Relaxed structures: GaIn3N4

The amount of C in GaIn3N4 was varied, by putting it in place of one N atom in cells of 32, 16 and 8 atoms. In each cell the atoms and the lattice relaxed.

C substituting for N in GaIn3N4 (P-43m), 6.25% C, relaxed in PBE (VASP):
{"group": "R3m", "cell": {"a": 13.945, "c": 8.556}, "sites": [["C", "3a", 0, 0, 0.2667], ["Ga", "3a", 0, 0, 0.5013], ["Ga", "9b", 0.1667, 0.3335, 0.8325], ["In", "9b", 0.083, 0.166, 0.1655], ["In", "9b", 0.1669, 0.0834, 0.835], ["In", "18c", 0.0001, 0.2493, 0.4991], ["N", "9b", 0.0003, 0.5001, 0.2651], ["N", "9b", 0.0889, 0.1778, 0.9108], ["N", "9b", 0.1574, 0.0787, 0.5813], ["N", "18c", 0.0874, 0.4107, 0.9111]]}
